Crystal record: SnHfGe2 (Pmm2)

This crystal was built from SnSiGe2 (Pmm2; itself made from Ge by substitution) by replacing Si by Hf.

PBE: plane-wave DFT (GPAW), gave the structure
PET-OMAD-S: machine-learned potential, relaxed for itself

Computing times, on virtual CPUs of a shared server
Method | k-points | One run
PBE (GPAW) | 8×8×6 | 2.5 min on 2 CPUs
PET-OMAD-S | n/a | under 1 s on 1 CPU
One run is the wall time to compute the 4-atom cell from scratch, at fixed geometry with those k-points, plus any analysis of its bands, orbitals and charges, which differs between methods.

The cell's proportions changed by 75% as it relaxed. A machine-learned potential finds that this structure, once disturbed, distorts and gains at least 443 meV per atom. The density of states is a broadened average over interpolated bands, and can be 20% or more from the value at the Fermi level itself. The Fermi velocity is from interpolated bands, which at times puts it 10 to 20% too low.

The crystal is orthorhombic (Pmm2). Its primitive cell in POSCAR format:
SnHfGe2
1.0
0 -4.8045 0
2.9978 0 0
0 0 7.4043
Hf Ge Sn
1 2 1
Direct
0 0 0.9404
0.5 0.5 0.4858
0.5 0 0.7769
0 0.5 0.2969

At 0 K, PET-OMAD-S finds it unstable, with imaginary vibration at the zone centre (down to 83i cm⁻¹). In PBE it is unstable against its elements.

Property | PBE | PET-OMAD-S
Formation energy (eV/atom) | 0.296 | 0.309
Volume per atom (Å³) | 26.66 | 25.56
Density of states at E_F (states/eV per atom) | 0.57 | n/a
Mean Fermi velocity (10⁵ m/s) | 4.3 | n/a

It has no band gap in PBE.